Relaxed structures: La2Sc3P4As

Biaxial strain was applied to La2Sc3P4As in the (010) plane. Positive strain is tensile. Indices refer to the conventional cell of the ordered crystal (Imm2). The atoms and the rest of the lattice relaxed, so that the only stress is the imposed one.

La2Sc3P4As (Imm2), +0.8% biaxial strain in the (010) plane, relaxed in r2SCAN:
{"group": "Imm2", "cell": {"a": 4.031, "b": 5.717, "c": 20.157}, "sites": [["As", "2b", 0, 0.5, 0.0131], ["La", "2a", 0, 0, 0.1939], ["La", "2a", 0, 0, 0.4026], ["P", "2b", 0, 0.5, 0.203], ["P", "2b", 0, 0.5, 0.3982], ["P", "2b", 0, 0.5, 0.5875], ["P", "2b", 0, 0.5, 0.7989], ["Sc", "2a", 0, 0, 0.6049], ["Sc", "2a", 0, 0, 0.8], ["Sc", "2a", 0, 0, 0.9979]]}

La2Sc3P4As (Imm2), +0.8% biaxial strain in the (010) plane, relaxed in PBEsol:
{"group": "Imm2", "cell": {"a": 3.978, "b": 5.633, "c": 19.865}, "sites": [["As", "2b", 0, 0.5, 0.0131], ["La", "2a", 0, 0, 0.1934], ["La", "2a", 0, 0, 0.4027], ["P", "2b", 0, 0.5, 0.2033], ["P", "2b", 0, 0.5, 0.3984], ["P", "2b", 0, 0.5, 0.5875], ["P", "2b", 0, 0.5, 0.7987], ["Sc", "2a", 0, 0, 0.6059], ["Sc", "2a", 0, 0, 0.8], ["Sc", "2a", 0, 0, 0.9971]]}

La2Sc3P4As (Imm2), +0.8% biaxial strain in the (010) plane, relaxed in HSE06:
{"group": "Imm2", "cell": {"a": 4.019, "b": 5.708, "c": 20.077}, "sites": [["As", "2b", 0, 0.5, 0.0133], ["La", "2a", 0, 0, 0.1937], ["La", "2a", 0, 0, 0.4026], ["P", "2b", 0, 0.5, 0.2032], ["P", "2b", 0, 0.5, 0.3981], ["P", "2b", 0, 0.5, 0.5873], ["P", "2b", 0, 0.5, 0.7988], ["Sc", "2a", 0, 0, 0.6055], ["Sc", "2a", 0, 0, 0.8001], ["Sc", "2a", 0, 0, 0.9975]]}

La2Sc3P4As (Imm2), +1.6% biaxial strain in the (010) plane, relaxed in r2SCAN:
{"group": "Imm2", "cell": {"a": 4.063, "b": 5.699, "c": 20.317}, "sites": [["As", "2b", 0, 0.5, 0.0128], ["La", "2a", 0, 0, 0.1942], ["La", "2a", 0, 0, 0.4023], ["P", "2b", 0, 0.5, 0.2028], ["P", "2b", 0, 0.5, 0.3983], ["P", "2b", 0, 0.5, 0.5879], ["P", "2b", 0, 0.5, 0.7989], ["Sc", "2a", 0, 0, 0.6042], ["Sc", "2a", 0, 0, 0.8], ["Sc", "2a", 0, 0, 0.9987]]}

La2Sc3P4As (Imm2), +1.6% biaxial strain in the (010) plane, relaxed in PBEsol:
{"group": "Imm2", "cell": {"a": 4.01, "b": 5.617, "c": 20.022}, "sites": [["As", "2b", 0, 0.5, 0.0126], ["La", "2a", 0, 0, 0.1937], ["La", "2a", 0, 0, 0.4024], ["P", "2b", 0, 0.5, 0.2031], ["P", "2b", 0, 0.5, 0.3985], ["P", "2b", 0, 0.5, 0.588], ["P", "2b", 0, 0.5, 0.7988], ["Sc", "2a", 0, 0, 0.6052], ["Sc", "2a", 0, 0, 0.7999], ["Sc", "2a", 0, 0, 0.9978]]}

La2Sc3P4As (Imm2), +1.6% biaxial strain in the (010) plane, relaxed in HSE06:
{"group": "Imm2", "cell": {"a": 4.051, "b": 5.69, "c": 20.237}, "sites": [["As", "2b", 0, 0.5, 0.0129], ["La", "2a", 0, 0, 0.194], ["La", "2a", 0, 0, 0.4023], ["P", "2b", 0, 0.5, 0.203], ["P", "2b", 0, 0.5, 0.3982], ["P", "2b", 0, 0.5, 0.5878], ["P", "2b", 0, 0.5, 0.7988], ["Sc", "2a", 0, 0, 0.6048], ["Sc", "2a", 0, 0, 0.8001], ["Sc", "2a", 0, 0, 0.9982]]}

La2Sc3P4As (Imm2), +2.4% biaxial strain in the (010) plane, relaxed in r2SCAN:
{"group": "Imm2", "cell": {"a": 4.095, "b": 5.681, "c": 20.477}, "sites": [["As", "2b", 0, 0.5, 0.0124], ["La", "2a", 0, 0, 0.1945], ["La", "2a", 0, 0, 0.402], ["P", "2b", 0, 0.5, 0.2027], ["P", "2b", 0, 0.5, 0.3984], ["P", "2b", 0, 0.5, 0.5883], ["P", "2b", 0, 0.5, 0.7989], ["Sc", "2a", 0, 0, 0.6034], ["Sc", "2a", 0, 0, 0.7999], ["Sc", "2a", 0, 0, 0.9994]]}

La2Sc3P4As (Imm2), +2.4% biaxial strain in the (010) plane, relaxed in PBEsol:
{"group": "Imm2", "cell": {"a": 4.042, "b": 5.6, "c": 20.18}, "sites": [["As", "2b", 0, 0.5, 0.0122], ["La", "2a", 0, 0, 0.194], ["La", "2a", 0, 0, 0.4021], ["P", "2b", 0, 0.5, 0.203], ["P", "2b", 0, 0.5, 0.3987], ["P", "2b", 0, 0.5, 0.5884], ["P", "2b", 0, 0.5, 0.7988], ["Sc", "2a", 0, 0, 0.6044], ["Sc", "2a", 0, 0, 0.7998], ["Sc", "2a", 0, 0, 0.9986]]}

La2Sc3P4As (Imm2), +2.4% biaxial strain in the (010) plane, relaxed in HSE06:
{"group": "Imm2", "cell": {"a": 4.083, "b": 5.673, "c": 20.396}, "sites": [["As", "2b", 0, 0.5, 0.0126], ["La", "2a", 0, 0, 0.1943], ["La", "2a", 0, 0, 0.402], ["P", "2b", 0, 0.5, 0.2028], ["P", "2b", 0, 0.5, 0.3982], ["P", "2b", 0, 0.5, 0.5882], ["P", "2b", 0, 0.5, 0.7989], ["Sc", "2a", 0, 0, 0.6041], ["Sc", "2a", 0, 0, 0.8], ["Sc", "2a", 0, 0, 0.9989]]}

La2Sc3P4As (Imm2), +2.4% biaxial strain in the (010) plane, other dimensions held, relaxed in r2SCAN:
{"group": "Imm2", "cell": {"a": 4.095, "b": 5.736, "c": 20.477}, "sites": [["As", "2b", 0, 0.5, 0.0126], ["La", "2a", 0, 0, 0.1945], ["La", "2a", 0, 0, 0.4021], ["P", "2b", 0, 0.5, 0.2025], ["P", "2b", 0, 0.5, 0.3983], ["P", "2b", 0, 0.5, 0.5881], ["P", "2b", 0, 0.5, 0.7989], ["Sc", "2a", 0, 0, 0.6037], ["Sc", "2a", 0, 0, 0.8], ["Sc", "2a", 0, 0, 0.9992]]}

La2Sc3P4As (Imm2), +2.4% biaxial strain in the (010) plane, other dimensions held, relaxed in PBEsol:
{"group": "Imm2", "cell": {"a": 4.042, "b": 5.65, "c": 20.18}, "sites": [["As", "2b", 0, 0.5, 0.0124], ["La", "2a", 0, 0, 0.1939], ["La", "2a", 0, 0, 0.4022], ["P", "2b", 0, 0.5, 0.2029], ["P", "2b", 0, 0.5, 0.3986], ["P", "2b", 0, 0.5, 0.5882], ["P", "2b", 0, 0.5, 0.7988], ["Sc", "2a", 0, 0, 0.6047], ["Sc", "2a", 0, 0, 0.7999], ["Sc", "2a", 0, 0, 0.9983]]}

La2Sc3P4As (Imm2), +2.4% biaxial strain in the (010) plane, other dimensions held, relaxed in HSE06:
{"group": "Imm2", "cell": {"a": 4.083, "b": 5.726, "c": 20.396}, "sites": [["As", "2b", 0, 0.5, 0.0127], ["La", "2a", 0, 0, 0.1943], ["La", "2a", 0, 0, 0.4021], ["P", "2b", 0, 0.5, 0.2027], ["P", "2b", 0, 0.5, 0.3982], ["P", "2b", 0, 0.5, 0.588], ["P", "2b", 0, 0.5, 0.7989], ["Sc", "2a", 0, 0, 0.6043], ["Sc", "2a", 0, 0, 0.8001], ["Sc", "2a", 0, 0, 0.9987]]}
